La6In2Al (P-62m)

The starting structure is a calculated one from the Alexandria database (agm003501778).

Method
Our DFT code relaxed the cell in r2SCAN, with our DFT code's soft PAW datasets, plane waves to 500 eV, Gaussian smearing of 0.1 eV. That geometry also served for the hybrid HSE06 (our DFT code). A copy was also relaxed with PBEsol (our DFT code) and the machine-learned potential PET-MAD-S 1.6.

Computing times, on virtual CPUs of a shared AMD EPYC server
Method | k-points | One run
r2SCAN (our DFT code) | 4×4×7 | 64 s on 1 CPU
r2SCAN (VASP) | 4×4×7 | not given
PBEsol (our DFT code) | 4×4×7 | 44 s on 1 CPU
mBEEF (VASP) | 4×4×7 | not given
r2SCAN+SOC (our DFT code) | 4×4×7 | 96 s on 2 CPUs
HSE06 (our DFT code) | 4×4×7 | 1.8 min on 4 CPUs
HSE12s (our DFT code) | 4×4×7 | 1.7 min on 4 CPUs
PET-MAD-S 1.6 | n/a | under 1 s on 1 CPU
One run is the wall time to compute the 9-atom cell from scratch, at fixed geometry with those k-points, plus any analysis of its bands, orbitals and charges, which differs between methods.

HSE06 tends to make a metal's bands too wide and its moments too large, so a GGA is often nearer to measurement. The density of states is a broadened average over interpolated bands, and can be 20% or more from the value at the Fermi level itself.

Structure
The crystal is hexagonal, P-62m (No. 189), with a = 8.584 Å, c = 4.717 Å. Its sites are Al 1b (0, 0, 1/2); In 2c (1/3, 2/3, 0); La 3f (0, 0.2620, 0), 3g (0, 0.5911, 1/2).

Properties
Property | r2SCAN | HSE06 | PBEsol | PET-MAD-S 1.6
Formation energy (eV/atom) | −0.403 | n/a | −0.303 | −0.414
Volume per atom (Å³) | 33.45 | n/a | 31.46 | 33.05
Bulk modulus (GPa) | n/a | n/a | 44 | 43
Density of states at E_F (states/eV per atom) | 1.23 | 1.00 | 1.33 | n/a
Shear modulus (GPa) | n/a | n/a | 11 | 15
Debye temperature from elasticity (K) | n/a | n/a | 140 | 164
Highest phonon at Γ (cm⁻¹) | n/a | n/a | 255 | 239

It has no band gap in r2SCAN, and the states at the Fermi level are mainly La d. It has none in HSE06 or HSE12s either. LDA in the program GPAW has no result, as it didn't converge within the allowed steps.

Stability
At 0 K, PBEsol finds no imaginary vibration at the zone centre.